Relaxed structures: Zr3Pd3Al2Ga

The Al and Ga atoms of Zr3Pd3Al2Ga were arranged in different patterns on the sites that they share. All patterns used one cell of 18 atoms with 6 of these sites, and the atoms and the lattice relaxed.

Zr3Pd3Al2Ga (Amm2), Amm2 order with 33% unlike pairs, relaxed in r2SCAN (VASP):
{"group": "Amm2", "cell": {"a": 3.549, "b": 12.373, "c": 7.216}, "sites": [["Al", "4e", 0.5, 0.1272, 0.1325], ["Ga", "2b", 0.5, 0, 0.7351], ["Pd", "2a", 0, 0, 0.9998], ["Pd", "4e", 0.5, 0.1695, 0.4987], ["Zr", "2a", 0, 0, 0.4047], ["Zr", "4d", 0, 0.1999, 0.799]]}

Zr3Pd3Al2Ga (Amm2), Amm2 order with 33% unlike pairs, relaxed in PBEsol (VASP):
{"group": "Amm2", "cell": {"a": 3.512, "b": 12.323, "c": 7.176}, "sites": [["Al", "4e", 0.5, 0.1284, 0.1331], ["Ga", "2b", 0.5, 0, 0.7339], ["Pd", "2a", 0, 0, 0], ["Pd", "4e", 0.5, 0.1692, 0.4987], ["Zr", "2a", 0, 0, 0.4043], ["Zr", "4d", 0, 0.1991, 0.7991]]}

Zr3Pd3Al2Ga (Ama2), relaxed in PBEsol (VASP):
{"group": "Ama2", "cell": {"a": 7.028, "b": 12.399, "c": 7.13}, "sites": [["Al", "4b", 0.25, 0.3698, 0.6337], ["Al", "4b", 0.25, 0.4989, 0.2479], ["Ga", "4b", 0.25, 0.1335, 0.1391], ["Pd", "4a", 0, 0, 0.0068], ["Pd", "4b", 0.25, 0.1663, 0.5108], ["Pd", "4b", 0.25, 0.3355, 0.0041], ["Zr", "4a", 0, 0, 0.4062], ["Zr", "8c", 0.0002, 0.2011, 0.8065]]}

Zr3Pd3Al2Ga (Amm2), Amm2 order with 50% unlike pairs, relaxed in r2SCAN (VASP):
{"group": "Amm2", "cell": {"a": 7.069, "b": 12.484, "c": 7.182}, "sites": [["Al", "2a", 0, 0, 0.7388], ["Al", "2b", 0.5, 0, 0.7598], ["Al", "4e", 0.5, 0.1235, 0.1293], ["Ga", "4d", 0, 0.1381, 0.1416], ["Pd", "4c", 0.2332, 0, 0.0069], ["Pd", "4d", 0, 0.1642, 0.5087], ["Pd", "4e", 0.5, 0.1666, 0.5066], ["Zr", "4c", 0.2507, 0, 0.4063], ["Zr", "8f", 0.2507, 0.2011, 0.8065]]}

Zr3Pd3Al2Ga (Amm2), Amm2 order with 50% unlike pairs, relaxed in PBEsol (VASP):
{"group": "Amm2", "cell": {"a": 6.995, "b": 12.421, "c": 7.149}, "sites": [["Al", "2a", 0, 0, 0.7385], ["Al", "2b", 0.5, 0, 0.756], ["Al", "4e", 0.5, 0.1254, 0.1312], ["Ga", "4d", 0, 0.1379, 0.1418], ["Pd", "4c", 0.2351, 0, 0.0068], ["Pd", "4d", 0, 0.1644, 0.5085], ["Pd", "4e", 0.5, 0.1665, 0.5066], ["Zr", "4c", 0.2501, 0, 0.4051], ["Zr", "8f", 0.2503, 0.2008, 0.8072]]}
